Crystal record: CuSnO2 (P4/nmm)

This crystal was derived from MgSnO2 (P4/nmm; itself made from SnO by substitution) by replacing Mg by Zn, then replacing Zn by Cu.

How was it computed?
We optimised the atoms and lattice with plane-wave PBE+D3(BJ), keeping the symmetry.

Computing times, on virtual CPUs of a shared Intel Xeon (Granite Rapids) server
Method | k-points | One run
PBE+D3(BJ) | 9×9×5 | 44 s on 1 CPU
r2SCAN | 9×9×5 | 36 s on 1 CPU
HSE06 | 5×5×3 | 2.9 min on 1 CPU
One run is the wall time to compute the 8-atom cell from scratch, at fixed geometry with those k-points, plus any analysis of its bands, orbitals and charges, which differs between methods.

A machine-learned potential finds that this structure, once disturbed, distorts and gains at least 23 meV per atom. The density of states is a broadened average over interpolated bands, and can be 20% or more from the value at the Fermi level itself.

Where are the atoms?
The crystal is tetragonal (P4/nmm). Its primitive cell in POSCAR format:
CuSnO2
1.0
3.8222 0 0
0 3.8222 0
0 0 7.9004
O Cu Sn
4 2 2
Direct
0.5 0.5 0.7009
0 0 0.7009
0.5 0.5 0.2991
0 0 0.2991
0 0.5 0.3483
0.5 0 0.6517
0 0.5 0.8471
0.5 0 0.1529

What does the calculation predict?
Method | Formation energy (eV/atom) | Volume per atom (Å³) | Density of states at E_F (states/eV per atom) | Highest phonon at Γ (cm⁻¹)
PBE+D3(BJ) | −0.836 | 14.43 | 0.38 | 545

It has no band gap in PBE+D3(BJ), and the states at the Fermi level are mainly O p and Cu d.

What is known of its stability?
At 0 K, PBE+D3(BJ) finds it unstable against strain.